Relaxed structures from a DFT study of C on Se's site in CdSe (P63mc)

They can include metastable forms and reference structures, such as a clean host or a free molecule. Learned potentials proposed many of the starting structures, and made any amorphous part.

A periodic cell (CCd48Se47, charge -1, atomic moments summing to 0.6 μB), relaxed in r2SCAN+rVV10:
96
Lattice="0 0 14.0861 12.9489 7.476 0 0 14.9521 0" pbc="T T T"
Cd 4.304 9.922 0.027
Cd 2.167 13.693 0.044
Cd 8.637 17.402 0.03
Cd 12.946 17.439 0.023
Cd 10.781 21.168 0.043
Cd 2.09 6.152 0.066
Cd 10.853 13.628 0.068
Cd 0.004 2.273 0.44
Se 4.355 2.521 2.642
Se 6.495 6.249 2.646
Se 8.601 9.997 2.643
C 12.947 9.975 2.644
Se 6.462 13.729 2.65
Se 2.043 6.147 2.712
Se 10.816 6.397 2.676
Se 0.009 10.01 2.672
Se 4.281 9.979 2.678
Se 10.917 13.614 2.714
Se 2.145 13.877 2.677
Se 8.683 17.453 2.681
Cd 1.937 1.618 3.254
Cd 11.022 9.094 3.267
Cd 4.3 5.032 3.477
Cd 8.707 5.041 3.495
Cd 2.129 8.66 3.527
Cd 6.464 8.74 3.545
Cd 0.006 12.545 3.478
Cd 4.254 12.517 3.499
Cd 8.654 12.504 3.48
Cd 10.839 16.13 3.516
Cd 6.494 16.219 3.544
Cd 0.01 4.497 3.597
Se 2.128 1.28 5.998
Se 10.828 8.754 6.004
Se 4.318 4.991 6.148
Se 0.004 12.452 6.145
Se 0.002 4.972 6.211
Se 2.161 8.707 6.187
Se 6.486 8.735 6.195
Se 4.304 12.469 6.156
Se 8.637 12.466 6.15
Se 6.469 16.209 6.191
Se 10.8 16.18 6.179
Se 8.653 19.944 6.153
Cd 4.247 2.479 6.99
Cd 6.481 6.22 7.028
Cd 10.814 6.3 6.972
Cd 8.708 9.954 6.996
Cd 6.474 13.696 7.032
Cd 2.142 13.78 6.969
Cd 8.648 17.451 7.035
Cd 0.004 2.46 7.051
Cd 2.161 6.21 7.074
Cd 0.003 9.968 7.058
Cd 4.311 9.978 7.053
Cd 10.794 13.687 7.077
Se 10.804 6.245 9.643
Se 2.17 13.714 9.641
Se 0.007 2.459 9.691
Se 2.132 6.199 9.731
Se 6.481 6.207 9.685
Se 0.005 9.967 9.713
Se 4.309 9.955 9.706
Se 8.659 9.956 9.663
Se 6.483 13.69 9.689
Se 10.83 13.679 9.732
Se 4.303 17.431 9.655
Se 8.658 17.434 9.691
Cd 6.495 8.715 10.54
Cd 6.474 16.201 10.537
Cd 4.315 4.966 10.576
Cd 2.155 8.697 10.602
Cd 10.806 8.713 10.611
Cd 8.647 12.444 10.577
Cd 0.01 12.483 10.556
Cd 4.307 12.461 10.569
Cd 2.159 16.183 10.603
Cd 10.803 16.178 10.605
Cd 8.665 19.939 10.559
Cd 0.006 4.911 10.686
Se 4.298 4.981 13.225
Se 6.469 8.705 13.195
Se 10.816 8.709 13.243
Se 4.309 12.423 13.223
Se 0 12.452 13.211
Se 8.648 12.454 13.226
Se 2.134 16.182 13.238
Se 6.475 16.183 13.193
Se 8.641 19.898 13.214
Se 2.139 8.658 13.254
Se 12.947 12.242 13.329
Se 10.803 16.135 13.257
Cd 6.477 6.209 14.081
Cd 8.634 9.947 14.084
Cd 6.474 13.689 14.084
Cd 4.309 17.425 14.082

A periodic cell (CCd48Se47, charge +1, atomic moments summing to 1.8 μB), relaxed in r2SCAN+rVV10:
96
Lattice="0 0 14.0861 12.9489 7.476 0 0 14.9521 0" pbc="T T T"
Cd 4.324 2.509 0.004
Cd 2.174 6.22 0.022
Cd 4.309 9.96 0.028
Cd 8.61 9.975 0.021
Cd 2.14 13.683 0.022
Cd 8.626 17.433 0.014
Cd 10.79 21.149 0.001
Cd 12.943 9.965 0.278
Se 6.504 6.238 2.637
Se 10.843 6.289 2.649
Se 0.012 9.94 2.639
Se 10.826 13.619 2.646
Se 6.461 13.713 2.642
C 0.004 2.476 2.678
Se 4.24 2.506 2.652
Se 2.142 6.142 2.67
Se 4.326 9.96 2.677
Se 8.72 9.964 2.671
Se 2.112 13.769 2.673
Se 8.638 17.444 2.665
Cd 1.973 1.359 3.435
Cd 0.005 4.764 3.438
Cd 10.986 8.821 3.437
Cd 4.361 4.993 3.544
Cd 8.674 5.01 3.522
Cd 2.162 8.67 3.532
Cd 6.519 8.727 3.534
Cd 0.002 12.425 3.54
Cd 4.293 12.484 3.537
Cd 8.611 12.467 3.542
Cd 10.808 16.148 3.511
Cd 6.438 16.213 3.518
Se 2.105 1.269 6.087
Se 0.001 4.909 6.09
Se 10.841 8.74 6.087
Se 4.335 4.978 6.186
Se 2.164 8.688 6.173
Se 6.491 8.722 6.172
Se 0 12.439 6.183
Se 4.292 12.459 6.177
Se 8.617 12.456 6.186
Se 6.452 16.203 6.163
Se 10.796 16.167 6.158
Se 8.656 19.945 6.163
Cd 4.277 2.478 7.042
Cd 2.139 6.186 7.027
Cd 10.809 6.257 7.032
Cd 8.669 9.951 7.024
Cd 2.137 13.734 7.035
Cd 10.811 13.668 7.028
Cd 8.633 17.437 7.015
Cd 6.496 6.229 7.053
Cd 0.002 9.937 7.053
Cd 4.318 9.958 7.052
Cd 12.944 9.952 7.129
Cd 6.452 13.71 7.054
Se 4.29 2.476 9.697
Se 2.135 6.211 9.687
Se 6.487 6.237 9.696
Se 10.801 6.264 9.687
Se 8.668 9.946 9.682
Se 0.011 9.969 9.697
Se 4.324 9.968 9.698
Se 2.17 13.744 9.693
Se 6.477 13.71 9.699
Se 10.828 13.69 9.686
Se 8.643 17.445 9.669
Se -0.001 2.49 9.752
Cd 4.321 4.985 10.534
Cd 0.012 12.472 10.538
Cd 8.647 12.454 10.527
Cd 8.653 19.936 10.547
Cd 2.168 8.708 10.566
Cd 6.492 8.734 10.569
Cd 4.316 12.467 10.573
Cd 6.482 16.212 10.556
Cd 10.797 16.192 10.553
Cd 2.148 1.256 10.658
Cd 0.007 4.971 10.653
Cd 10.803 8.727 10.66
Se 4.319 4.986 13.192
Se 2.162 8.698 13.222
Se 6.473 8.719 13.224
Se 8.614 12.447 13.185
Se 4.298 12.452 13.227
Se 6.462 16.201 13.212
Se 10.779 16.179 13.21
Se 8.638 19.922 13.204
Se 12.945 19.919 13.193
Se 2.109 1.267 13.329
Se 10.829 8.741 13.332
Se 12.945 12.404 13.324
Cd 6.478 6.217 14.072
Cd 6.466 13.703 14.075
Cd 10.757 13.695 14.081
Cd 12.943 17.426 14.071

A periodic cell (CCd48Se47, charge +3, atomic moments summing to 0.6 μB), relaxed in r2SCAN+rVV10:
96
Lattice="0 0 14.0861 12.9489 7.476 0 0 14.9521 0" pbc="T T T"
Cd 0.009 2.581 0.228
Cd 2.723 15.781 2.327
Se 4.476 2.617 2.532
C 0.108 2.848 2.526
Se 2.161 13.337 2.488
Se 2.118 6.24 2.585
Se 6.482 6.185 2.631
Se 4.332 9.861 2.577
Se 0.003 9.968 2.598
Se 8.608 10.039 2.577
Se 6.449 13.708 2.619
Se 10.713 13.698 2.568
Se 8.694 17.409 2.589
Se 10.764 21.15 2.581
Cd 12.877 12.487 3.317
Cd 6.5 8.686 3.446
Cd 4.264 5.093 3.517
Cd 2.139 8.726 3.487
Cd 4.401 12.31 3.467
Cd 6.55 16.198 3.453
Cd 10.84 16.163 3.47
Cd 8.624 19.862 3.485
Cd 12.848 19.89 3.543
Cd 8.594 12.501 3.563
Cd 10.337 8.496 3.655
Se 0.415 1.695 3.811
Se 0.007 5.049 6.012
Se 8.595 4.988 6.125
Se 6.474 8.736 6.089
Se 2.149 8.767 6.121
Se 4.361 12.488 6.113
Se 6.461 16.174 6.104
Se 10.775 16.208 6.101
Se 4.23 5.032 6.152
Se 10.722 8.684 6.232
Se 8.654 12.457 6.182
Se 12.871 20.004 6.17
Cd 6.444 6.271 6.977
Cd 4.333 9.965 6.986
Cd 10.81 13.749 7.009
Cd 8.636 17.444 6.982
Cd 12.912 17.447 6.972
Cd 2.088 6.313 7.077
Cd 8.542 9.983 7.099
Cd 6.52 13.707 7.073
Cd 10.682 6.188 7.174
Cd 12.474 10.325 7.225
Cd 4.786 2.784 7.269
Cd 2.167 13.151 7.268
Se 6.476 6.238 9.611
Se 0.009 9.978 9.605
Se 4.33 9.965 9.621
Se 10.815 13.7 9.643
Se 8.653 17.46 9.618
Se 0.033 2.499 9.732
Se 2.115 6.247 9.687
Se 8.655 9.975 9.719
Se 6.476 13.727 9.678
Se 4.313 2.501 9.789
Se 10.76 6.282 9.771
Se 2.16 13.724 9.784
Cd 8.593 4.974 10.541
Cd 4.314 5.071 10.519
Cd 6.476 8.714 10.524
Cd 2.163 8.756 10.511
Cd 4.364 12.422 10.536
Cd 8.642 12.489 10.52
Cd 6.548 16.205 10.546
Cd 10.808 16.204 10.49
Cd 12.898 19.904 10.522
Cd 12.935 12.487 10.62
Cd 2.16 1.262 10.696
Cd 10.803 8.77 10.658
Se 4.297 5.06 13.149
Se 2.166 8.767 13.147
Se 10.803 16.189 13.128
Se 0.002 4.981 13.245
Se 8.597 4.977 13.176
Se 6.505 8.695 13.161
Se 4.38 12.427 13.16
Se 8.633 12.448 13.156
Se 6.535 16.17 13.172
Se 12.847 19.893 13.15
Se 10.885 8.779 13.304
Se 2.166 16.179 13.421
Cd 4.458 2.589 13.917
Cd 2.127 13.498 13.878
Cd 2.143 6.298 14.022
Cd 10.731 6.251 13.999
Cd 4.353 9.936 14.02
Cd 8.639 9.962 13.998
Cd 10.761 13.72 14.004
Cd 8.681 17.445 14.034
Cd 12.94 17.412 14.04
Cd 6.467 6.228 14.076
Cd 6.509 13.691 14.059

A periodic cell (CCd48Se47, charge +2), relaxed in r2SCAN+rVV10:
96
Lattice="0 0 14.0861 12.9489 7.476 0 0 14.9521 0" pbc="T T T"
Cd 6.426 6.294 0.013
Cd 2.102 13.804 0.069
Cd 0.03 2.729 0.337
Se 2.039 4.869 2.202
C 1.107 3.27 2.256
Se 10.686 13.731 2.537
Se 8.617 9.968 2.598
Se 4.371 10.12 2.605
Se 6.488 13.647 2.593
Se 4.566 17.213 2.589
Se 8.702 17.432 2.616
Se 12.945 17.491 2.589
Se 10.765 21.096 2.583
Se 6.4 6.279 2.664
Se 2.053 13.939 2.705
Cd 2.099 1.61 3.413
Cd 4.518 4.675 3.547
Cd 8.557 4.954 3.491
Cd 4.229 12.666 3.499
Cd 6.433 8.779 3.576
Cd 8.579 12.422 3.566
Cd 12.581 12.412 3.594
Cd 0.005 12.51 3.562
Cd 6.685 16.059 3.597
Cd 10.837 16.216 3.552
Cd 10.287 8.377 3.727
Cd 2.203 9.358 3.73
Se 2.204 16.198 6.037
Se 4.349 4.941 6.142
Se 8.643 4.998 6.138
Se 4.282 12.447 6.137
Se 12.923 12.392 6.135
Se 2.183 8.692 6.207
Se 6.491 8.72 6.204
Se 10.819 8.706 6.216
Se 8.613 12.414 6.182
Se 6.511 16.176 6.21
Se 10.836 16.184 6.167
Se 12.944 19.926 6.196
Cd 2.186 6.154 6.988
Cd 2.157 13.734 7.026
Cd 6.442 13.673 7.039
Cd 10.746 13.696 7.024
Cd 8.67 17.457 7.02
Cd 0.104 2.401 7.051
Cd 6.491 6.214 7.063
Cd 8.649 9.943 7.127
Cd 0.02 9.968 7.095
Cd 4.348 9.984 7.093
Cd 4.324 17.403 7.067
Cd 10.786 21.149 7.123
Se 2.158 6.24 9.633
Se 10.732 13.751 9.646
Se 0.005 2.488 9.66
Se 4.291 2.487 9.705
Se 6.443 6.248 9.698
Se 0.016 9.996 9.722
Se 4.303 10.008 9.725
Se 6.441 13.691 9.672
Se 2.13 13.797 9.673
Se 8.629 17.495 9.658
Se 10.767 6.279 9.759
Se 8.671 9.943 9.756
Cd 12.901 12.483 10.39
Cd 0.006 12.505 10.549
Cd 8.599 12.459 10.534
Cd 6.49 16.195 10.484
Cd 10.773 16.242 10.526
Cd 4.303 4.977 10.565
Cd 8.599 5.008 10.585
Cd 2.161 8.72 10.572
Cd 6.462 8.742 10.556
Cd 4.253 12.518 10.566
Cd 2.134 1.299 10.672
Cd 10.848 8.758 10.691
Se 12.76 12.465 13.025
Se 6.517 16.209 13.13
Se 4.289 4.988 13.236
Se 8.586 5.057 13.23
Se 2.174 8.718 13.243
Se 6.474 8.769 13.207
Se 0.001 12.521 13.199
Se 4.224 12.54 13.215
Se 8.566 12.465 13.177
Se 10.78 16.292 13.174
Se 2.089 1.365 13.324
Se 10.949 8.842 13.358
Cd 1.99 6.172 13.731
Cd 10.695 13.794 13.933
Cd 10.775 6.291 14.006
Cd 0.014 10.026 14.003
Cd 4.329 10.045 14.027
Cd 8.67 9.972 14.008
Cd 6.427 13.739 14.031
Cd 4.38 17.409 14.045
Cd 8.611 17.504 14.058

A periodic cell (CCd24Se23, charge +2), relaxed in r2SCAN+rVV10:
48
Lattice="8.6326 0 -7.0431 -4.3163 7.476 -7.0431 4.3163 7.476 7.0431" pbc="T T T"
Cd 4.35 5.037 -10.59
C 4.887 9.693 -10.403
Se 5.675 9.163 -8.857
Se 4.234 5.01 -7.94
Se 2.073 8.724 -7.882
Cd 4.274 2.52 -7.005
Cd 2.088 6.258 -6.991
Cd 4.07 10.139 -6.892
Cd 6.441 13.71 -6.879
Cd 6.428 5.644 -6.795
Cd -2.284 8.771 -4.755
Se -2.143 6.149 -4.568
Se 4.538 2.519 -4.357
Se 2.224 6.247 -4.372
Se 0.066 9.95 -4.396
Se 6.637 6.116 -4.279
Se 4.402 9.994 -4.323
Se 8.665 9.964 -4.335
Se 6.6 13.971 -4.279
Cd 0.029 4.989 -3.7
Cd 2.372 1.263 -3.482
Cd 4.36 5.007 -3.492
Cd 10.746 8.506 -3.543
Cd 2.213 8.734 -3.497
Cd 6.521 8.667 -3.493
Cd 4.475 12.535 -3.516
Cd 6.854 1.577 -3.42
Cd 8.551 4.484 -3.308
Se -0.019 5.068 -0.999
Se -0.163 12.424 -0.954
Cd -0.027 2.485 -0.864
Se 4.287 5.091 -0.856
Se 10.705 8.677 -0.881
Se 6.468 8.756 -0.854
Se 4.336 12.391 -0.873
Se 2.187 8.639 -0.838
Se 2.221 1.223 -0.728
Se 8.544 5.13 -0.728
Cd 2.092 13.533 -0.176
Cd 4.401 2.655 0.024
Cd 2.106 6.161 0.13
Cd 6.39 6.332 0.138
Cd 4.325 9.928 0.093
Cd 0.426 10.2 0.173
Se 1.976 5.971 2.734
Se 6.528 6.236 2.774
Se 4.364 9.845 2.783
Cd 4.308 4.971 3.426

A periodic cell (CCd48Se47, charge +3, atomic moments summing to 0.6 μB), relaxed in r2SCAN+rVV10:
96
Lattice="0 0 14.0861 12.9489 7.476 0 0 14.9521 0" pbc="T T T"
Cd 6.453 13.696 0.004
Cd 2.151 13.047 0.197
Cd 4.904 17.741 0.187
C 1.556 1.589 0.714
Se 2.23 6.206 2.586
Se 6.507 6.263 2.583
Se 0.008 9.924 2.605
Se 4.334 10 2.562
Se 8.647 10.02 2.578
Se 6.473 13.716 2.628
Se 10.754 13.68 2.578
Se 8.642 17.419 2.568
Se 10.844 21.14 2.586
Se 4.481 2.609 2.724
Se 2.146 13.527 2.727
Cd 2.338 16.11 2.991
Cd 2.216 8.737 3.449
Cd 8.634 19.898 3.438
Cd 6.466 8.759 3.458
Cd 10.776 16.193 3.474
Cd 4.398 5.114 3.643
Cd 4.41 12.415 3.604
Cd 8.608 12.477 3.565
Cd 6.575 16.159 3.595
Cd 12.881 19.82 3.627
Cd 0.015 5.596 3.73
Cd 10.258 8.401 3.752
Se 2.11 1.266 5.735
Se 8.621 4.981 6.075
Se 2.15 8.705 6.084
Se 6.47 8.72 6.1
Se 10.787 16.182 6.11
Se 4.297 4.997 6.234
Se 10.77 8.711 6.241
Se 8.62 12.447 6.171
Se 4.297 12.452 6.204
Se 12.933 12.453 6.217
Se 6.471 16.189 6.199
Se 12.913 19.927 6.221
Cd 0.08 2.427 6.942
Cd 4.221 2.436 6.868
Cd 2.133 13.807 6.873
Cd 6.502 6.238 7
Cd 0.004 9.928 6.993
Cd 4.3 9.925 6.997
Cd 6.468 13.692 7.03
Cd 10.748 13.721 7.044
Cd 8.651 17.46 6.989
Cd 2.143 6.268 7.067
Cd 8.572 9.972 7.068
Cd 10.734 21.135 7.068
Se 4.308 2.49 9.566
Se 6.505 6.241 9.636
Se 0.01 9.936 9.631
Se 4.298 9.95 9.635
Se 12.9 9.991 9.619
Se 2.147 13.725 9.571
Se 8.64 17.468 9.63
Se 2.154 6.241 9.697
Se 8.611 9.993 9.694
Se 6.476 13.704 9.664
Se 10.768 13.716 9.678
Se 10.772 21.164 9.698
Cd 2.131 1.271 10.227
Cd 4.346 4.988 10.42
Cd 0.008 12.426 10.423
Cd 4.301 12.452 10.412
Cd 6.487 16.209 10.421
Cd 6.452 8.723 10.502
Cd 10.746 8.707 10.48
Cd 12.931 12.497 10.491
Cd 10.782 16.22 10.495
Cd 8.612 4.973 10.567
Cd 2.156 8.733 10.556
Cd 8.62 12.482 10.556
Se 4.287 4.991 13.088
Se 6.476 8.702 13.142
Se 4.349 12.454 13.08
Se 6.536 16.142 13.089
Se 10.818 16.169 13.135
Se 12.904 19.911 13.096
Se 2.156 8.741 13.193
Se 10.728 8.67 13.162
Se 8.603 12.457 13.195
Se 12.947 12.491 13.172
Se 8.588 19.902 13.204
Se 2.544 16.012 13.435
Cd 6.434 6.236 14.027
Cd 2.175 6.256 14.033
Cd 4.353 9.961 14
Cd 8.583 9.972 14.016
Cd 12.698 10.073 13.954
Cd 10.748 13.718 14.016
Cd 8.685 17.389 14.013
Cd 10.757 21.119 14.033
Cd 12.919 17.428 14.053

A periodic cell (CCd24Se23, charge +3, atomic moments summing to 0.6 μB), relaxed in r2SCAN+rVV10:
48
Lattice="8.6326 0 -7.0431 -4.3163 7.476 -7.0431 4.3163 7.476 7.0431" pbc="T T T"
Cd 4.368 4.981 -10.537
Cd 2.273 8.778 -10.522
C 4.873 9.811 -10.431
Se 5.568 9.161 -8.97
Se 4.23 5.021 -7.911
Se 2.147 8.679 -7.901
Cd 4.261 2.519 -7.022
Cd 6.474 13.686 -6.952
Cd 2.074 6.213 -6.943
Cd 6.439 5.682 -6.835
Cd 3.881 10.275 -6.787
Cd -2.204 8.747 -4.831
Se -2.172 6.162 -4.517
Se 4.479 2.561 -4.366
Se 0.078 9.978 -4.436
Se 6.635 6.127 -4.318
Se 2.215 6.254 -4.343
Se 8.662 9.942 -4.321
Se 4.399 9.97 -4.301
Se 6.59 13.799 -4.341
Cd 0.019 5.007 -3.655
Cd 2.328 1.283 -3.495
Cd 4.362 5.051 -3.471
Cd 6.534 8.644 -3.482
Cd 10.752 8.551 -3.475
Cd 2.196 8.733 -3.479
Cd 4.443 12.497 -3.46
Cd 8.661 4.655 -3.423
Se 0.016 5.091 -0.96
Se -0.157 12.365 -0.97
Se 6.466 8.749 -0.855
Cd -0.004 2.513 -0.816
Se 4.341 5.084 -0.844
Se 8.571 5.117 -0.806
Se 2.201 8.661 -0.841
Se 10.737 8.695 -0.808
Se 4.323 12.383 -0.828
Se 2.224 1.205 -0.687
Cd 2.067 13.497 -0.144
Cd 4.449 2.635 -0.042
Cd 2.167 6.201 0.09
Cd 6.439 6.337 0.143
Cd 4.342 9.919 0.128
Cd 0.401 10.147 0.187
Se 2.075 6.053 2.701
Se 6.562 6.251 2.773
Se 4.342 9.877 2.814
Cd 4.357 4.988 3.425

A periodic cell (CCd24Se23, charge -1, atomic moments summing to 0.6 μB), relaxed in r2SCAN+rVV10:
48
Lattice="8.6326 0 -7.0431 -4.3163 7.476 -7.0431 4.3163 7.476 7.0431" pbc="T T T"
Cd 6.036 8.748 -10.813
Cd 2.602 8.934 -10.508
Se 6.421 8.732 -8.068
Se 4.318 4.948 -7.955
Se 2.176 8.731 -7.875
Cd 2.179 6.216 -7.053
Cd 6.464 6.27 -7.109
Cd 8.574 9.935 -7.1
Cd 4.406 2.468 -6.989
Cd -0.007 9.965 -7.036
Cd 4.35 10 -7.015
Cd 8.815 2.55 -6.609
C 8.617 2.533 -4.396
Se -2.155 6.203 -4.4
Se 2.157 6.242 -4.396
Se 6.456 6.268 -4.444
Se -0.162 9.928 -4.383
Se 8.661 9.927 -4.426
Se 4.31 10.015 -4.362
Se 6.501 13.844 -4.396
Se 4.482 2.451 -4.336
Cd 8.467 4.647 -3.777
Cd 4.325 4.971 -3.551
Cd 2.079 8.765 -3.564
Cd 8.588 12.434 -3.585
Cd 2.241 1.268 -3.534
Cd 0.015 4.968 -3.477
Cd 6.484 8.736 -3.492
Cd 4.364 12.54 -3.541
Cd 10.822 8.69 -3.442
Se 8.641 4.971 -1.011
Se 2.14 1.253 -0.878
Se 4.302 4.999 -0.883
Se 2.153 8.728 -0.898
Se -0.024 12.456 -0.891
Se 4.319 12.452 -0.885
Se 0.006 4.948 -0.837
Se 6.528 8.719 -0.838
Se 10.947 8.798 -0.789
Cd 2.141 6.245 0.041
Cd 6.518 6.177 -0.032
Cd 10.744 6.261 -0.029
Cd 4.328 9.949 -0.008
Cd 2.15 13.696 -0.011
Se 6.461 6.231 2.633
Se 4.348 9.945 2.647
Se 2.049 6.193 2.691
Cd 4.263 4.971 3.481

A periodic cell (CCd24Se23, charge +3, net moment 1 μB), relaxed in HSE06:
48
Lattice="8.6326 0 -7.0431 -4.3163 7.476 -7.0431 4.3163 7.476 7.0431" pbc="T T T"
Cd 4.31 4.985 -10.458
Cd 1.732 8.457 -10.449
Se 4.754 9.209 -10.252
Se 4.25 4.976 -7.851
Se 2.167 8.617 -7.881
Cd 4.295 2.458 -6.976
Cd 6.488 5.686 -6.877
Cd 2.105 6.159 -6.867
Cd 3.901 10.273 -6.909
Cd 8.684 2.569 -6.761
Cd -1.547 8.313 -4.64
C 8.804 2.903 -4.461
Se -2.079 5.867 -4.485
Se 6.485 6.253 -4.375
Se 4.412 9.916 -4.419
Se 0.233 10.068 -4.448
Se 6.501 13.619 -4.386
Se 4.27 2.562 -4.31
Se 2.182 6.224 -4.274
Se 8.742 9.958 -4.246
Cd 8.664 5.043 -3.596
Cd 2.275 8.714 -3.478
Cd 6.568 8.725 -3.495
Cd 4.363 12.362 -3.467
Cd 0.132 4.836 -3.44
Cd 4.363 5.051 -3.397
Cd 2.195 1.221 -3.331
Cd 10.898 8.752 -3.279
Se 8.629 5.071 -0.932
Se 2.229 8.699 -0.852
Se 6.51 8.719 -0.87
Se -0.102 12.393 -0.894
Se 0.105 4.98 -0.807
Se 4.365 5.066 -0.787
Se 4.365 12.377 -0.846
Se 2.176 1.208 -0.58
Se 10.877 8.792 -0.646
Cd 4.416 2.581 -0.08
Cd 2.132 13.514 -0.141
Cd 10.775 6.257 0.033
Cd 2.212 6.269 0.134
Cd 6.517 6.299 0.117
Cd 4.39 9.91 0.091
Cd 0.507 10.198 0.285
Se 2.195 6.308 2.749
Se 4.398 9.863 2.734
Se 6.566 6.237 2.76
Cd 4.342 5.067 3.517

A periodic cell (CCd24Se23, charge +2), relaxed in HSE06:
48
Lattice="8.6326 0 -7.0431 -4.3163 7.476 -7.0431 4.3163 7.476 7.0431" pbc="T T T"
Cd 1.6 8.449 -10.358
Se 6.43 8.779 -8.391
Se 4.223 4.98 -7.854
Se 2.254 8.66 -7.892
Cd 6.362 6.396 -7.246
Cd 8.49 9.94 -7.216
Cd 8.203 2.489 -7.133
Cd 4.471 9.941 -7.148
Cd 2.077 6.192 -6.92
Cd 0.487 10.176 -6.78
Se 6.415 6.323 -4.534
Se 4.311 10.002 -4.504
Se 8.54 9.985 -4.53
Se 6.489 13.694 -4.403
Se 4.198 2.572 -4.302
Se 2.158 6.251 -4.299
Se -2.17 6.127 -4.242
Cd -2.092 8.777 -4.166
Se 0.191 10.092 -4.237
Cd 10.692 8.796 -3.628
Cd 4.369 5.08 -3.453
Cd 6.422 8.792 -3.529
Cd 4.313 12.432 -3.538
Cd 0.048 5.013 -3.379
Cd 2.282 8.718 -3.401
Cd 8.585 12.376 -3.429
Cd 2.044 1.347 -3.282
Cd 8.576 5.643 -3.329
Se 10.495 8.701 -0.951
Se 6.374 8.717 -0.892
Se 4.308 12.405 -0.873
Se -0.107 4.988 -0.755
Se 4.281 5.003 -0.82
Se 8.488 5.001 -0.839
Se 2.122 8.709 -0.782
Se -0.105 12.517 -0.812
Se 2.513 1.178 -0.523
Cd 2.083 6.2 0.038
Cd 10.65 6.254 0.011
Cd 6.369 6.306 0.132
Cd 4.281 9.931 0.099
Cd 8.438 9.991 0.083
Cd 2.134 13.208 0.265
C 1.366 1.687 0.804
Se 2.207 6.25 2.676
Se 6.526 6.378 2.768
Se 4.284 10.012 2.757
Cd 4.404 5.111 3.623

A periodic cell (CCd24Se23, charge +1, net moment 3 μB), relaxed in HSE06:
48
Lattice="8.6326 0 -7.0431 -4.3163 7.476 -7.0431 4.3163 7.476 7.0431" pbc="T T T"
Cd 6.419 8.746 -10.622
Se 2.193 8.732 -7.968
Se 6.417 8.744 -7.986
Se 4.284 4.968 -7.923
Cd 2.142 6.232 -7.051
Cd 6.433 6.241 -7.11
Cd 8.609 9.947 -7.054
Cd 6.469 13.66 -7.097
Cd 8.637 2.474 -6.962
Cd 4.302 9.96 -6.968
Se 4.38 2.513 -4.372
C 8.64 2.488 -4.41
Se -2.185 6.244 -4.368
Se 2.119 6.249 -4.394
Se 6.484 6.202 -4.446
Se 8.647 9.927 -4.398
Se -0.056 9.991 -4.434
Se 6.531 13.759 -4.435
Se 4.31 9.987 -4.349
Cd 6.567 1.289 -3.558
Cd 8.61 4.953 -3.566
Cd 2.181 1.261 -3.479
Cd 0.002 4.969 -3.471
Cd 4.299 5.022 -3.54
Cd 2.113 8.736 -3.51
Cd 6.485 8.703 -3.515
Cd 10.81 8.698 -3.477
Cd 8.617 12.415 -3.523
Cd 0.059 12.472 -3.524
Cd 4.365 12.505 -3.511
Se 8.62 4.933 -0.935
Se 4.315 4.995 -0.893
Se 2.138 8.713 -0.867
Se 6.465 8.711 -0.872
Se 0.012 12.439 -0.883
Se 4.316 12.446 -0.871
Se 2.146 1.239 -0.8
Se -0.007 4.954 -0.794
Se 10.8 8.725 -0.801
Cd 4.339 2.505 -0.047
Cd 2.172 6.232 0.019
Cd 6.479 6.219 -0.014
Cd 4.301 9.953 0.011
Cd 8.602 9.959 0.021
Cd 2.16 13.669 0.027
Se 6.514 6.256 2.641
Se 2.16 6.181 2.667
Se 4.33 9.956 2.675

A periodic cell (CCd24Se23, net moment 2 μB), relaxed in HSE06:
48
Lattice="8.6326 0 -7.0431 -4.3163 7.476 -7.0431 4.3163 7.476 7.0431" pbc="T T T"
Cd 6.223 8.829 -10.861
Se 6.41 8.726 -8.102
Se 2.22 8.74 -7.956
Se 4.308 4.964 -7.944
Cd 2.165 6.231 -7.066
Cd 6.464 6.254 -7.107
Cd 8.559 9.928 -7.102
Cd 4.342 2.481 -7.023
Cd 4.357 9.97 -6.975
Cd 8.742 2.359 -6.694
Se 4.382 2.531 -4.369
C 8.65 2.546 -4.379
Se -2.14 6.237 -4.373
Se 6.495 6.237 -4.437
Se 2.11 6.251 -4.402
Se -0.062 9.977 -4.428
Se 8.649 9.951 -4.427
Se 6.538 13.875 -4.399
Se 4.324 10.006 -4.343
Cd 6.704 1.508 -3.561
Cd 8.477 4.651 -3.571
Cd 4.306 5.061 -3.554
Cd 8.621 12.456 -3.564
Cd 2.195 1.26 -3.501
Cd 2.117 8.747 -3.514
Cd 6.5 8.719 -3.498
Cd 10.795 8.666 -3.481
Cd 4.384 12.551 -3.539
Cd 0.006 4.945 -3.422
Se 4.287 5.003 -0.891
Se 8.619 4.96 -0.904
Se 2.13 8.688 -0.862
Se 6.49 8.713 -0.852
Se -0.007 12.443 -0.874
Se 4.334 12.436 -0.89
Se 2.185 1.209 -0.838
Se -0.011 4.852 -0.753
Se 10.873 8.754 -0.8
Cd 4.361 2.499 -0.04
Cd 6.465 6.203 -0.005
Cd 10.77 6.227 -0.019
Cd 4.301 9.942 0
Cd 2.175 13.645 0.021
Cd 2.116 6.201 0.066
Se 2.04 6.133 2.717
Se 6.478 6.241 2.652
Se 4.32 9.941 2.661
Cd 4.294 4.996 3.508
